Relaxed structures: Mg3Zn2O5

Films of Mg3Zn2O5 with (010) faces were cut to different thicknesses. Each has the bulk's composition, and bare surfaces. The in-plane lattice was held at the bulk's, and all atoms relaxed.

The (010) surface of Mg3Zn2O5 (Immm), 4.3 Å film, relaxed in PBE:
20
Lattice="3.036 0 0 0 15.1399 0 0 0 15.1405" pbc="T T F"
O 0 3.01 6.442
O 0 12.13 6.442
O 0 0 6.501
Mg 1.518 1.512 6.55
Zn 1.518 4.537 6.535
O 0 6.076 6.481
Mg 1.518 7.57 6.526
O 0 9.064 6.481
Zn 1.518 10.603 6.535
Mg 1.518 13.628 6.55
Mg 0 0 8.614
Zn 0 3.033 8.605
Mg 0 6.058 8.591
O 1.518 7.57 8.64
Mg 0 9.082 8.591
Zn 0 12.107 8.605
O 1.518 1.494 8.659
O 1.518 4.56 8.698
O 1.518 10.58 8.698
O 1.518 13.646 8.659

The (010) surface of Mg3Zn2O5 (Immm), 6.4 Å film, relaxed in PBE:
30
Lattice="3.036 0 0 0 15.1399 0 0 0 17.2811" pbc="T T F"
O 0 0 6.504
O 0 3.014 6.459
Zn 1.518 4.548 6.5
O 0 6.079 6.487
Mg 1.518 7.57 6.534
O 0 9.06 6.487
Zn 1.518 10.592 6.5
O 0 12.126 6.459
Mg 1.518 1.512 6.552
Mg 1.518 13.628 6.552
Mg 0 0 8.641
O 1.518 1.48 8.641
Zn 0 3.048 8.641
O 1.518 4.582 8.641
Mg 0 6.05 8.641
O 1.518 7.57 8.641
Mg 0 9.09 8.641
O 1.518 10.557 8.641
Zn 0 12.092 8.641
O 1.518 13.66 8.641
Mg 1.518 1.512 10.729
Mg 1.518 7.57 10.747
Mg 1.518 13.628 10.729
O 0 0 10.777
O 0 3.014 10.822
Zn 1.518 4.548 10.781
O 0 6.079 10.795
O 0 9.06 10.795
Zn 1.518 10.592 10.781
O 0 12.126 10.822

The (010) surface of Mg3Zn2O5 (Immm), 8.6 Å film, relaxed in PBE:
40
Lattice="3.036 0 0 0 15.1399 0 0 0 19.4216" pbc="T T F"
O 0 0 6.497
Mg 1.518 1.505 6.55
O 0 3.015 6.454
Zn 1.518 4.553 6.506
O 0 6.078 6.492
Mg 1.518 7.57 6.545
O 0 9.062 6.492
Zn 1.518 10.587 6.506
O 0 12.125 6.454
Mg 1.518 13.635 6.55
Mg 0 0 8.645
O 1.518 1.475 8.642
Zn 0 3.04 8.61
Mg 0 6.05 8.648
O 1.518 7.57 8.645
Mg 0 9.09 8.648
Zn 0 12.1 8.61
O 1.518 13.665 8.642
O 1.518 4.58 8.657
O 1.518 10.56 8.657
O 0 0 10.777
Mg 1.518 1.52 10.773
O 0 2.99 10.765
Zn 1.518 4.53 10.811
O 0 6.095 10.779
Mg 1.518 7.57 10.776
O 0 9.045 10.779
Zn 1.518 10.61 10.811
O 0 12.15 10.765
Mg 1.518 13.62 10.773
Mg 0 0 12.877
O 1.518 1.492 12.929
Zn 0 3.017 12.916
Mg 0 6.065 12.872
O 1.518 7.57 12.924
Mg 0 9.075 12.872
Zn 0 12.123 12.916
O 1.518 13.648 12.929
O 1.518 4.555 12.968
O 1.518 10.585 12.968
